Computed properties of WMo2Ru5 (Fmm2)

The starting structure is a calculated one from the Alexandria database (agm005834313).

We optimised the atoms and lattice with plane-wave r2SCAN, keeping the symmetry. For comparison we relaxed it with the hybrid HSE06 and PBEsol.

Computing times, on virtual CPUs of a shared Intel Xeon server
Method | k-points | One run
r2SCAN | 9×9×9 | 2.5 min on 2 CPUs
PBEsol | 9×9×9 | 3.6 min on 1 CPU
r2SCAN+SOC | 9×9×9 | 2 min on 8 CPUs
HSE06 | 7×7×7 | 2.2 min on 8 CPUs
One run is the wall time to compute the 8-atom cell from scratch, at fixed geometry with those k-points, plus any analysis of its bands, orbitals and charges, which differs between methods.

The resistivity is only the part that phonons cause in a perfect, ordered crystal, by the Boltzmann equation with harmonic phonons and no thermal expansion. In tests, half of 74 compounds measured 1.1 to 2 times r2SCAN's value, or 1.2 to 2.1 times PBEsol's, in part from their defects. A quarter measured more, carbides often several times as much, and a few about a third less than was computed. Spin-orbit coupling is left out, and can matter with W: in tests with Ta, W, Re, Ir and Pt, leaving it out put the resistivity 4 to 36% low. The mean over directions is the inverse of the mean conductivity, and is near a polycrystal's value. HSE06 tends to make a metal's bands too wide and its moments too large, so a GGA is often nearer to measurement. The density of states is a broadened average over interpolated bands, and can be 20% or more from the value at the Fermi level itself.

Orthorhombic, Fmm2 (No. 42), with a = 5.527 Å, b = 8.808 Å, c = 9.412 Å
Mo 8c (0, 0.235, 0.323)
Ru 4a (0, 0, 0.495), 8b (1/4, 1/4, 0.070), 8d (0.256, 0, 0.249)
W 4a (0, 0, 0.003)

At 0 K, r2SCAN finds no imaginary vibration in a supercell of 64 atoms.

Property | r2SCAN | HSE06 | PBEsol
Formation energy (eV/atom) | −0.016 | −0.042 | −0.028
Volume per atom (Å³) | 14.32 | 14.08 | 14.11
Resistivity from phonons at 300 K (mean over directions), in μΩ cm | 26.9 | n/a | 25.4
Bulk modulus (GPa) | n/a | n/a | 319
Density of states at E_F (states/eV per atom) | 0.72 | 0.50 | 0.78
Shear modulus (GPa) | n/a | n/a | 156

It has no band gap in r2SCAN, and the states at the Fermi level are mainly Ru d and Mo d. It has none in HSE06 either.